LaCu4TaN4 (P2/m)

The starting structure is that of Li2CeN2 (P-3m1), with Ce replaced by equal parts of La and Ta and Li replaced by Cu in one ordered arrangement.

How was it computed?
The geometry is from PBE (VASP, 520 eV cutoff) under symmetry constraints. Values from the machine-learned potential PET-MAD-S 1.6 follow a separate relaxation.

Computing times, on virtual CPUs of a shared server
Method | k-points | One run
PBE (VASP) | 4×7×4 | 5.5 min on 1 CPU
PET-MAD-S 1.6 | n/a | under 1 s on 1 CPU
One run is the wall time to compute the 10-atom cell from scratch, at fixed geometry with those k-points, plus any analysis of its bands, orbitals and charges, which differs between methods.

A machine-learned potential finds that this structure, once disturbed, distorts and gains at least 166 meV per atom.

What does the calculation predict?
Method | Formation energy (eV/atom) | Volume per atom (Å³)
PBE | −0.194 | 12.90
PET-MAD-S 1.6 | −0.304 | 12.34

It has no band gap in PBE.

What is known of its stability?
At 0 K, PET-MAD-S 1.6 finds it unstable, with imaginary vibration at the zone centre (down to 238i cm⁻¹).

Where are the atoms?
{"space_group": "P2/m (No. 10)", "abc_angstrom": [5.986, 3.36, 6.472], "angles": [90, 97.57, 90], "sites": [["N", "2n", 0.1901, 0.5, 0.1684], ["N", "2m", 0.2042, 0, 0.7422], ["Cu", "2n", 0.6819, 0.5, 0.1072], ["Cu", "2m", 0.4255, 0, 0.2284], ["La", "1f", 0, 0.5, 0.5], ["Ta", "1a", 0, 0, 0]]}

La has 6 N at 2.50 to 2.56 Å.